Relaxed structures: InCu2Sb

In InCu2Sb, every Cu atom was replaced by Co, Ni or Au. Each began in the structure of InCu2Sb, and the atoms and the lattice relaxed within its symmetry.

InCu2Sb (P-6m2), relaxed in vdW-DF-cx (SIESTA):
{"group": "P-6m2", "cell": {"a": 4.151, "c": 5.03}, "sites": [["Cu", "2h", "1/3", "2/3", 0.25], ["In", "1b", 0, 0, 0.5], ["Sb", "1e", "2/3", "1/3", 0]]}

InCo2Sb (P-6m2), spin-polarized, relaxed in vdW-DF-cx (SIESTA):
{"group": "P-6m2", "cell": {"a": 3.998, "c": 4.901}, "sites": [["Co", "2h", "1/3", "2/3", 0.2455], ["In", "1b", 0, 0, 0.5], ["Sb", "1e", "2/3", "1/3", 0]]}

InNi2Sb (P-6m2), relaxed in vdW-DF-cx (SIESTA):
{"group": "P-6m2", "cell": {"a": 3.958, "c": 5.012}, "sites": [["In", "1b", 0, 0, 0.5], ["Ni", "2h", "1/3", "2/3", 0.2461], ["Sb", "1e", "2/3", "1/3", 0]]}

InAu2Sb (P-6m2), relaxed in vdW-DF-cx (SIESTA):
{"group": "P-6m2", "cell": {"a": 4.339, "c": 5.612}, "sites": [["Au", "2h", "1/3", "2/3", 0.2528], ["In", "1b", 0, 0, 0.5], ["Sb", "1e", "2/3", "1/3", 0]]}

InAu2Sb (P-6m2), held on the lattice of InCu2Sb, relaxed in PBE (VASP):
{"group": "P-6m2", "cell": {"a": 4.192, "c": 5.096}, "sites": [["Au", "2h", "1/3", "2/3", 0.2507], ["In", "1b", 0, 0, 0.5], ["Sb", "1e", "2/3", "1/3", 0]]}

InAu2Sb (P-6m2), held on the lattice of InCu2Sb, relaxed in vdW-DF-cx (SIESTA):
{"group": "P-6m2", "cell": {"a": 4.151, "c": 5.031}, "sites": [["Au", "2h", "1/3", "2/3", 0.2512], ["In", "1b", 0, 0, 0.5], ["Sb", "1e", "2/3", "1/3", 0]]}
